Relaxed structures: InCuO

Hydrostatic pressure was applied to InCuO. The atoms and the lattice relaxed at each pressure.

InCuO (Cmme), unstable to distortion according to a learned potential, relaxed in PBEsol (GPAW) (doubtful):
{"group": "Cmme", "cell": {"a": 5.938, "b": 8.589, "c": 3.923}, "sites": [["Cu", "4e", 0.25, 0.25, 0], ["In", "4d", 0, 0, 0.5], ["O", "4g", 0, 0.25, 0.7248]]}

InCuO (Cmme), at 1.5 GPa, relaxed in PBEsol (GPAW) (doubtful):
{"group": "Cmme", "cell": {"a": 5.955, "b": 8.698, "c": 3.684}, "sites": [["Cu", "4e", 0.25, 0.25, 0], ["In", "4d", 0, 0, 0.5], ["O", "4g", 0, 0.25, 0.7069]]}

InCuO (Cmme), at 3 GPa, relaxed in PBEsol (GPAW) (doubtful):
{"group": "Cmme", "cell": {"a": 5.987, "b": 8.766, "c": 3.497}, "sites": [["Cu", "4e", 0.25, 0.25, 0], ["In", "4d", 0, 0, 0.5], ["O", "4g", 0, 0.25, 0.692]]}

InCuO (Cmme), at 6 GPa, relaxed in PBEsol (GPAW) (doubtful):
{"group": "Cmme", "cell": {"a": 6.041, "b": 8.82, "c": 3.251}, "sites": [["Cu", "4e", 0.25, 0.25, 0], ["In", "4d", 0, 0, 0.5], ["O", "4g", 0, 0.25, 0.6694]]}
